Relaxed structures: Ga4AlP2As3

In Ga4AlP2As3, one As atom in 15 (site 2 of 3) was replaced by Ge, Te or Bi. All runs used one cell of 50 atoms, in which the atoms and the lattice relaxed.

Ge substituting for As (site 2 of 3) in Ga4AlP2As3 (Imm2), 1 in 15, relaxed in r2SCAN:
50
Lattice="-3.9416 -7.9033 0 7.8827 -3.9514 0 -1.9705 5.9273 13.9878" pbc="T T T"
As 3.937 -9.877 1.318
As -0.002 -5.926 1.315
As 3.944 -5.928 1.315
As 0.004 -1.978 1.318
As 3.941 -1.976 1.325
Ga 1.971 -5.927 2.75
Ga 1.971 -9.88 2.768
Ga -1.975 -5.927 2.753
Ga 5.916 -5.927 2.753
Ga 1.97 -1.975 2.768
As 1.962 -7.894 4.185
As -1.971 -3.952 4.189
As 1.979 -3.961 4.185
As 5.903 -3.962 4.187
As 1.98 0.011 4.187
Ga -3.949 -3.964 5.633
Ga 0.008 -3.939 5.633
Ga 0 0 5.625
Ga 3.94 -3.908 5.667
Ga 3.943 -0.043 5.667
As 0.006 -5.919 7.049
As 3.935 -5.936 7.049
As -0.009 -1.968 7.067
Ge 3.941 -1.976 7.074
As 0.009 1.968 7.067
Al 1.971 -5.927 8.507
Al -1.984 -1.974 8.506
Al 1.983 -1.974 8.51
Al -1.983 1.974 8.51
Al 1.984 1.974 8.506
P -1.971 -3.952 9.848
P 1.961 -3.955 9.855
P -1.962 -0.005 9.856
P 1.962 0.005 9.856
P 5.921 0.003 9.855
Ga -0.001 -3.958 11.198
Ga -3.94 -3.945 11.198
Ga -3.942 -0.001 11.188
Ga 0 0 11.203
Ga 3.942 0.001 11.188
P -3.939 -1.972 12.539
P 0.001 -1.98 12.538
P 3.941 -1.976 12.529
P -0.001 1.98 12.538
P 3.939 1.972 12.539
Ga 1.971 -5.927 13.871
Ga -1.97 -1.978 13.873
Ga 1.973 -1.977 13.866
Ga -1.973 1.977 13.866
Ga 1.97 1.978 13.873

Ge substituting for As (site 2 of 3) in Ga4AlP2As3 (Imm2), 1 in 15, relaxed in PBEsol:
50
Lattice="-3.9335 -7.8903 0 7.8665 -3.9449 0 -1.9665 5.9176 13.9675" pbc="T T T"
As 3.928 -9.861 1.313
As -0.003 -5.917 1.31
As 3.936 -5.919 1.31
As 0.005 -1.975 1.313
As 3.933 -1.972 1.32
Ga -1.971 -5.917 2.747
Ga 1.967 -5.918 2.743
Ga 5.904 -5.918 2.747
Ga 1.967 -9.864 2.763
Ga 1.966 -1.971 2.763
As 1.956 -7.88 4.178
As 1.977 -3.955 4.178
As 5.889 -3.956 4.181
As -1.967 -3.945 4.182
As 1.977 0.011 4.181
Ga -3.942 -3.96 5.625
Ga 0.008 -3.93 5.625
Ga 0 0 5.617
Ga 3.932 -3.902 5.66
Ga 3.935 -0.042 5.66
As 0.007 -5.908 7.036
As 3.926 -5.927 7.036
As -0.009 -1.963 7.058
Ge 3.933 -1.972 7.066
As 0.009 1.963 7.058
Al 1.967 -5.918 8.5
Al -1.982 -1.971 8.498
Al 1.979 -1.971 8.503
Al -1.979 1.971 8.503
Al 1.982 1.971 8.498
P -1.967 -3.945 9.839
P 1.956 -3.948 9.845
P -1.957 -0.004 9.847
P 1.957 0.004 9.847
P 5.91 0.003 9.845
Ga -0.002 -3.952 11.184
Ga -3.932 -3.938 11.184
Ga -3.934 -0.001 11.172
Ga 0 0 11.19
Ga 3.934 0.001 11.172
P -3.931 -1.968 12.518
P 0.001 -1.977 12.517
P 3.933 -1.972 12.508
P -0.001 1.977 12.517
P 3.931 1.968 12.518
Ga 1.967 -5.918 13.846
Ga -1.966 -1.975 13.848
Ga 1.969 -1.974 13.841
Ga -1.969 1.974 13.841
Ga 1.966 1.975 13.848

Te substituting for As (site 2 of 3) in Ga4AlP2As3 (Imm2), 1 in 15, relaxed in r2SCAN:
50
Lattice="-3.9815 -7.9503 0 7.963 -3.9751 0 -1.9907 5.9627 13.956" pbc="T T T"
As 3.974 -9.935 1.305
As -0.009 -5.964 1.303
As 3.99 -5.961 1.303
As 0.008 -1.991 1.305
As 3.981 -1.988 1.304
Ga 1.983 -9.938 2.724
Ga 1.991 -5.963 2.701
Ga 5.985 -5.978 2.722
Ga -2.003 -5.948 2.722
Ga 1.999 -1.987 2.724
As 2.023 -7.941 4.155
As -1.991 -3.975 4.183
As 1.958 -3.985 4.155
As 6.004 -3.986 4.156
As 1.958 0.011 4.156
Ga 0.001 -7.753 5.479
Ga 3.981 -4.173 5.479
Ga -3.973 -3.986 5.622
Ga -0.009 -3.964 5.622
Ga 0 0 5.634
Te 3.981 -1.988 7.048
As 3.98 -5.996 7.082
As 0.002 -5.929 7.082
As -0.023 -1.984 7.062
As 0.023 1.984 7.062
Al 1.991 -5.963 8.506
Al -1.993 -1.992 8.514
Al 1.993 1.992 8.514
Al 1.838 -1.987 8.626
Al -1.838 1.987 8.626
P -1.991 -3.975 9.836
P 1.983 -3.996 9.857
P -1.984 -0.019 9.858
P 1.984 0.019 9.858
P 5.98 0.02 9.857
Ga -3.97 -3.964 11.189
Ga -0.012 -3.986 11.189
Ga -3.982 0.005 11.19
Ga 0 0 11.206
Ga 3.982 -0.005 11.19
P -3.98 -1.981 12.508
P 0.001 -1.995 12.507
P 3.981 -1.988 12.508
P -0.001 1.995 12.507
P 3.98 1.981 12.508
Ga 1.991 -5.963 13.83
Ga -1.991 -1.985 13.828
Ga 1.988 -1.988 13.828
Ga -1.988 1.988 13.828
Ga 1.991 1.985 13.828

Te substituting for As (site 2 of 3) in Ga4AlP2As3 (Imm2), 1 in 15, relaxed in PBEsol:
50
Lattice="-3.9785 -7.9166 0 7.9568 -3.9582 0 -1.9891 5.9374 13.9691" pbc="T T T"
As 3.971 -9.893 1.305
As -0.009 -5.939 1.305
As 3.988 -5.936 1.305
As 0.007 -1.982 1.305
As 3.978 -1.979 1.303
Ga 1.981 -9.896 2.722
Ga 5.98 -5.952 2.722
Ga -2.002 -5.923 2.722
Ga 1.989 -5.937 2.701
Ga 1.997 -1.979 2.722
As 2.025 -7.908 4.157
As -1.989 -3.958 4.186
As 1.954 -3.967 4.157
As 6.003 -3.968 4.159
As 1.954 0.01 4.159
Ga 0.001 -7.724 5.48
Ga 3.978 -4.151 5.48
Ga -3.969 -3.965 5.624
Ga -0.009 -3.951 5.624
Ga 0 0 5.635
As 3.978 -5.968 7.09
As 0 -5.907 7.09
As -0.022 -1.977 7.066
Te 3.978 -1.979 7.056
As 0.022 1.977 7.066
Al 1.989 -5.937 8.514
Al -1.989 -1.984 8.522
Al 1.989 1.984 8.522
Al 1.838 -1.979 8.635
Al -1.838 1.979 8.635
P -1.989 -3.958 9.854
P 1.983 -3.981 9.876
P -1.984 -0.021 9.877
P 1.984 0.021 9.877
P 5.974 0.023 9.876
Ga -0.012 -3.969 11.199
Ga -3.967 -3.948 11.199
Ga -3.978 0.005 11.201
Ga 0 0 11.215
Ga 3.978 -0.005 11.201
P -3.977 -1.974 12.524
P 0.001 -1.986 12.522
P 3.978 -1.979 12.524
P -0.001 1.986 12.522
P 3.977 1.974 12.524
Ga 1.989 -5.937 13.84
Ga -1.99 -1.977 13.838
Ga 1.987 -1.979 13.839
Ga -1.987 1.979 13.839
Ga 1.99 1.977 13.838

Bi substituting for As (site 2 of 3) in Ga4AlP2As3 (Imm2), 1 in 15, relaxed in r2SCAN:
50
Lattice="-3.9654 -7.9292 0 7.9308 -3.9646 0 -1.9827 5.9469 14.0312" pbc="T T T"
As 3.953 -9.905 1.313
As -0.012 -5.949 1.311
As 3.978 -5.945 1.311
As 0.013 -1.989 1.313
As 3.965 -1.982 1.323
Ga -2.002 -5.932 2.739
Ga 1.983 -5.947 2.714
Ga -1.963 -1.998 2.739
Ga 1.976 -9.913 2.759
Ga 1.989 -1.981 2.759
As 2.008 -7.907 4.164
As -1.983 -3.965 4.2
As 1.957 -3.987 4.164
As 5.973 -3.99 4.168
As 1.958 0.026 4.168
Ga 0.002 -7.786 5.534
Ga 3.963 -4.108 5.534
Ga -3.965 -3.991 5.646
Ga -0.001 -3.938 5.646
Ga 0 0 5.649
As 3.951 -5.991 7.086
As 0.014 -5.903 7.086
As -0.05 -1.968 7.094
Bi 3.965 -1.982 7.088
As 0.05 1.968 7.094
Al 1.983 -5.947 8.533
Al -2.01 -1.984 8.538
Al 2.01 1.984 8.538
Al 1.834 -1.98 8.646
Al -1.834 1.98 8.646
P -1.983 -3.965 9.888
P 1.958 -3.987 9.916
P -1.963 -0.023 9.921
P 1.963 0.023 9.921
P 5.972 0.023 9.916
Ga -3.967 0.006 11.241
Ga 3.967 -0.006 11.241
Ga -0.013 -3.982 11.257
Ga -3.952 -3.947 11.257
Ga 0 0 11.279
P -3.96 -1.972 12.588
P 0.001 -1.992 12.59
P 3.965 -1.982 12.578
P -0.001 1.992 12.59
P 3.96 1.972 12.588
Ga 1.983 -5.947 13.918
Ga -1.984 -1.981 13.92
Ga 1.981 -1.982 13.913
Ga -1.981 1.982 13.913
Ga 1.984 1.981 13.92

Bi substituting for As (site 2 of 3) in Ga4AlP2As3 (Imm2), 1 in 15, relaxed in PBEsol:
50
Lattice="-3.9577 -7.9151 0 7.9154 -3.9575 0 -1.9788 5.9363 14.0106" pbc="T T T"
As 3.944 -9.888 1.308
As -0.013 -5.938 1.306
As 3.971 -5.934 1.306
As 0.014 -1.985 1.308
As 3.958 -1.979 1.317
Ga -1.999 -5.92 2.733
Ga 1.979 -5.936 2.706
Ga -1.959 -1.995 2.733
Ga 1.972 -9.895 2.753
Ga 1.986 -1.978 2.753
As 2.006 -7.892 4.156
As -1.979 -3.958 4.194
As 1.952 -3.98 4.156
As 5.963 -3.983 4.16
As 1.952 0.026 4.16
Ga 0.002 -7.771 5.525
Ga 3.955 -4.102 5.525
Ga -3.957 -3.984 5.639
Ga 0 -3.931 5.639
Ga 0 0 5.642
As 3.944 -5.98 7.076
As 0.014 -5.892 7.076
As -0.05 -1.965 7.083
Bi 3.958 -1.979 7.079
As 0.05 1.965 7.083
Al 1.979 -5.936 8.525
Al -2.007 -1.98 8.531
Al 2.007 1.98 8.531
Al 1.828 -1.976 8.641
Al -1.828 1.976 8.641
P -1.979 -3.958 9.879
P 1.955 -3.982 9.908
P -1.959 -0.024 9.913
P 1.959 0.024 9.913
P 5.96 0.024 9.908
Ga -0.014 -3.975 11.241
Ga -3.944 -3.94 11.241
Ga -3.959 0.006 11.225
Ga 3.959 -0.006 11.225
Ga 0 0 11.265
P -3.952 -1.967 12.568
P 0.001 -1.99 12.569
P 3.958 -1.979 12.558
P -0.001 1.99 12.569
P 3.952 1.967 12.568
Ga 1.979 -5.936 13.893
Ga -1.979 -1.978 13.895
Ga 1.977 -1.979 13.888
Ga -1.977 1.979 13.888
Ga 1.979 1.978 13.895
